Relaxed structures: SbNbS4

In SbNbS4, every Sb atom was replaced by P, Sc, As or In. Each began in the structure of SbNbS4, and the atoms and the lattice relaxed within its symmetry.

SbNbS4 (P-6m2), relaxed in PBE+D3(BJ) (GPAW):
{"group": "P-6m2", "cell": {"a": 3.414, "c": 11.953}, "sites": [["Nb", "1a", 0, 0, 0], ["S", "2g", 0, 0, 0.3551], ["S", "2h", "1/3", "2/3", 0.1276], ["Sb", "1d", "1/3", "2/3", 0.5]]}

InNbS4 (P-6m2), relaxed in PBE+D3(BJ) (GPAW):
{"group": "P-6m2", "cell": {"a": 3.4, "c": 12.016}, "sites": [["In", "1d", "1/3", "2/3", 0.5], ["Nb", "1a", 0, 0, 0], ["S", "2g", 0, 0, 0.3582], ["S", "2h", "1/3", "2/3", 0.1274]]}

AsNbS4 (P-6m2), held on the lattice of SbNbS4, relaxed in PBE+D3(BJ) (GPAW):
{"group": "P-6m2", "cell": {"a": 3.414, "c": 11.953}, "sites": [["As", "1d", "1/3", "2/3", 0.5], ["Nb", "1a", 0, 0, 0], ["S", "2g", 0, 0, 0.3646], ["S", "2h", "1/3", "2/3", 0.128]]}
